Relaxed structures: Ga3AsSb2

In Ga3AsSb2, one Ga atom in 12 (next to 4 Sb) was replaced by Zn, Ge or Sn. All runs used one cell of 24 atoms, in which the atoms and the lattice relaxed.

Zn substituting for Ga (next to 4 Sb) in Ga3AsSb2 (P3m1), 1 in 12, relaxed in PBE (VASP):
{"group": "P3m1", "cell": {"a": 8.539, "c": 10.558}, "sites": [["As", "1c", "2/3", "1/3", 0.7529], ["As", "3d", 0.1669, 0.3339, 0.7499], ["Ga", "1b", "1/3", "2/3", 0.6773], ["Ga", "1c", "2/3", "1/3", 0.9883], ["Ga", "3d", 0.1655, 0.3309, 0.9854], ["Ga", "3d", 0.335, 0.1675, 0.6777], ["Ga", "3d", 0.5021, 0.0043, 0.334], ["Sb", "1a", 0, 0, 0.0809], ["Sb", "1b", "1/3", "2/3", 0.4216], ["Sb", "3d", 0.0011, 0.5006, 0.08], ["Sb", "3d", 0.3267, 0.1634, 0.4233], ["Zn", "1a", 0, 0, 0.3282]]}

Ge substituting for Ga (next to 4 Sb) in Ga3AsSb2 (P3m1), 1 in 12, relaxed in PBE (VASP):
{"group": "P3m1", "cell": {"a": 8.614, "c": 10.56}, "sites": [["As", "1c", "2/3", "1/3", 0.7486], ["As", "3d", 0.1667, 0.3335, 0.7506], ["Ga", "1b", "1/3", "2/3", 0.6809], ["Ga", "1c", "2/3", "1/3", 0.9851], ["Ga", "3d", 0.0033, 0.5016, 0.3303], ["Ga", "3d", 0.1679, 0.3359, 0.987], ["Ga", "3d", 0.3319, 0.166, 0.6828], ["Ge", "1a", 0, 0, 0.3323], ["Sb", "1a", 0, 0, 0.0733], ["Sb", "1b", "1/3", "2/3", 0.4242], ["Sb", "3d", 0.338, 0.169, 0.4248], ["Sb", "3d", 0.5006, 0.0012, 0.0765]]}

Sn substituting for Ga (next to 4 Sb) in Ga3AsSb2 (P3m1), 1 in 12, relaxed in PBE (VASP):
{"group": "P3m1", "cell": {"a": 8.668, "c": 10.623}, "sites": [["As", "1c", "2/3", "1/3", 0.7527], ["As", "3d", 0.1675, 0.335, 0.7491], ["Ga", "1b", "1/3", "2/3", 0.6802], ["Ga", "1c", "2/3", "1/3", 0.9874], ["Ga", "3d", 0.0046, 0.5023, 0.3295], ["Ga", "3d", 0.1696, 0.3391, 0.9842], ["Ga", "3d", 0.3338, 0.1669, 0.6863], ["Sb", "1a", 0, 0, 0.0614], ["Sb", "1b", "1/3", "2/3", 0.4242], ["Sb", "3d", 0.3509, 0.1754, 0.4289], ["Sb", "3d", 0.5004, 0.0008, 0.0762], ["Sn", "1a", 0, 0, 0.3314]]}
